PbSi7C8 (P3m1)

PbSi7C8 was derived from SnSi7C8 (P3m1; itself made from SiC by substitution) by replacing Sn by Pb.

The geometry is from PBE (GPAW, 550 eV cutoff) under symmetry constraints. Single-point runs followed with the hybrid HSE06@PBE (GPAW).

Computing times, on virtual CPUs of a shared server
Method | k-points | One run
PBE (GPAW) | 9×9×1 | 4.1 min on 2 CPUs
LAK (VASP) | 9×9×1 | not given
HSE06@PBE (GPAW) | 5×5×1 | 2.6 min on 2 CPUs
One run is the wall time to compute the 16-atom cell from scratch, at fixed geometry with those k-points, plus any analysis of its bands, orbitals and charges, which differs between methods.

The HSE06@PBE k-mesh misses a band edge, which was reached by a step of 0.27 eV along the PBE bands. Spin-orbit coupling is left out of the properties listed below, though the crystal holds Pb. The formation energy's elemental references include diamond-cubic C.

data_PbSi7C8
_symmetry_space_group_name_H-M 'P3m1'
_symmetry_Int_Tables_number 156
_cell_length_a 3.174
_cell_length_b 3.174
_cell_length_c 20.972
_cell_angle_alpha 90
_cell_angle_beta 90
_cell_angle_gamma 120
loop_
_atom_site_label
_atom_site_fract_x
_atom_site_fract_y
_atom_site_fract_z
C1 0.6667 0.3333 0.3685
C2 0.3333 0.6667 0.1275
C3 0 0 0.2484
C4 0 0 0.0074
C5 0.6667 0.3333 0.8865
C6 0.3333 0.6667 0.6076
C7 0 0 0.7693
C8 0 0 0.4893
Si1 0.6667 0.3333 0.4594
Si2 0.3333 0.6667 0.2184
Si3 0 0 0.339
Si4 0 0 0.098
Si5 0.6667 0.3333 0.9775
Si6 0 0 0.8571
Si7 0 0 0.5802
Pb1 0.3333 0.6667 0.7179

At 0 K, the machine-learned potential MACE-MPA-0 finds no imaginary vibration in a supercell of 64 atoms. In PBE it is unstable against its elements.

Band gap (eV): PBE gives 0.23, HSE06@PBE gives 1.04
Formation energy (eV/atom): PBE gives 0.083
Volume per atom (Å³): PBE gives 11.44

The tight-binding model GFN1-xTB disagrees on the band gap, giving 1.65 eV.